Cubic ZrCoNiSn from first principles

The starting structure is a calculated one from the Open Quantum Materials Database.

How was it computed?
We optimised the atoms and lattice with plane-wave r2SCAN in our DFT code, keeping the symmetry. We then ran the hybrid HSE06 (our DFT code) on the result. For comparison we relaxed it with PBEsol (our DFT code) and the machine-learned potential MACE-MPA-0.

Computing times, on virtual CPUs of a shared AMD EPYC server
Method | k-points | One run
r2SCAN (our DFT code) | 11×11×11 | 38 s on 1 CPU
r2SCAN (VASP) | 11×11×11 | not given
PBEsol (our DFT code) | 11×11×11 | 25 s on 1 CPU
TM (VASP) | 11×11×11 | not given
r2SCAN (our DFT code, second run) | 11×11×11 | 19 s on 1 CPU
HSE06 (our DFT code) | 10×10×10 | 61 s on 6 CPUs
MACE-MPA-0 | n/a | under 1 s on 1 CPU
One run is the wall time to compute the 4-atom cell from scratch, at fixed geometry with those k-points, plus any analysis of its bands, orbitals and charges, which differs between methods.

The properties listed below are for a state with no moment on Co or Ni. The Fermi velocity is from interpolated bands, which at times puts it 10 to 20% too low. HSE06 tends to make a metal's bands too wide and its moments too large, so a GGA is often nearer to measurement. The density of states is a broadened average over interpolated bands, and can be 20% or more from the value at the Fermi level itself.

What does the calculation predict?
Formation energy (eV/atom): r2SCAN gives −0.335, PBEsol gives −0.456, MACE-MPA-0 gives −0.408
Volume per atom (Å³): r2SCAN gives 15.19, PBEsol gives 14.94, MACE-MPA-0 gives 15.52
Bulk modulus (GPa): PBEsol gives 172, MACE-MPA-0 gives 155
Density of states at E_F (states/eV per atom): r2SCAN gives 0.94, HSE06 gives 0.69, PBEsol gives 0.96
Shear modulus (GPa): PBEsol gives 50, MACE-MPA-0 gives 45
Debye temperature from elasticity (K): PBEsol gives 321, MACE-MPA-0 gives 305
Highest phonon at Γ (cm⁻¹): PBEsol gives 200, MACE-MPA-0 gives 192
Mean Fermi velocity (10⁵ m/s): r2SCAN gives 2.4, HSE06 gives 3.3, PBEsol gives 2.3

It has no band gap in r2SCAN, and the states at the Fermi level are mainly Co d and Ni d. It has none in HSE06 either.

What is known of its stability?
At 0 K, PBEsol finds no imaginary vibration at the zone centre.

Where are the atoms?
The crystal is cubic (F-43m). Its primitive cell in POSCAR format:
ZrCoNiSn
1.0
0 3.1202 3.1202
3.1202 0 3.1202
3.1202 3.1202 0
Co Ni Zr Sn
1 1 1 1
Direct
0.75 0.75 0.75
0.25 0.25 0.25
0 0 0
0.5 0.5 0.5